Relaxed structures: BaSrTi2O6

One point defect at a time was put into BaSrTi2O6: O vacancy (6-fold site); Ti vacancy (site 1 of 2); Ti vacancy (site 2 of 2). The perfect cell has 30 atoms. Its lattice was held, and the atoms relaxed.

A neutral Ti vacancy (site 1 of 2) in BaSrTi2O6 (R3m), 30-atom cell, spin-polarized, relaxed in PBE (Quantum ESPRESSO):
29
Lattice="-2.829 4.9 0 2.829 4.9 0 0 0 -13.9523" pbc="T T T"
Sr 0 0 -13.739
Ti 0 3.267 -12.838
O 0 1.725 -11.826
O -1.335 4.038 -11.826
O 1.335 4.038 -11.826
Ba 0 6.533 -11.679
Sr 0 3.267 -9.613
O -1.161 5.863 -9.315
O 1.161 5.863 -9.315
O 0 7.874 -9.315
Ti 0 6.533 -7.811
Ba 0 0 -6.999
O -1.401 2.458 -6.954
O 1.401 2.458 -6.954
O 0 4.884 -6.954
Ti 0 3.267 -5.691
O 0 1.638 -4.72
O -1.41 4.081 -4.72
O 1.41 4.081 -4.72
Sr 0 6.533 -4.534
Ti 0 0 -3.416
O -1.416 5.716 -2.465
O 1.416 5.716 -2.465
O 0 8.168 -2.465
Ba 0 3.267 -2.345
Ti 0 6.533 -1.143
O 0 4.93 -0.172
O -1.389 7.335 -0.172
O 1.389 7.335 -0.172

A neutral Ti vacancy (site 2 of 2) in BaSrTi2O6 (R3m), 30-atom cell, spin-polarized, relaxed in PBE (Quantum ESPRESSO):
29
Lattice="-2.829 4.9 0 2.829 4.9 0 0 0 -13.9523" pbc="T T T"
O -1.749 4.291 -11.818
Ba -0.041 6.546 -11.818
O -0.041 1.3 -11.655
O 1.701 4.253 -11.684
Ti -2.788 4.859 -10.157
O 0.141 8.073 -9.364
O -1.33 5.678 -9.338
O 1.45 5.61 -9.244
Sr 0.017 3.25 -9.097
Ti 0.03 6.508 -8.022
O -1.38 7.348 -7.124
O -1.389 2.423 -7.037
O 0 4.892 -7.01
Ba -2.803 4.876 -6.9
Ti -0.003 3.262 -5.696
O 0.105 1.608 -4.792
O 1.456 4.019 -4.77
O -1.359 4.003 -4.71
Sr -0.056 6.567 -4.623
Ti 2.742 4.955 -3.468
O 1.36 5.779 -2.668
O -1.482 5.723 -2.46
O -0.057 8.253 -2.42
Ba -0.097 3.328 -2.198
Ti -0.208 6.656 -1.237
O 0.209 5.115 -0.188
O 1.31 7.095 -0.17
O -1.428 7.303 -0.148
Sr 2.701 5 -0.031
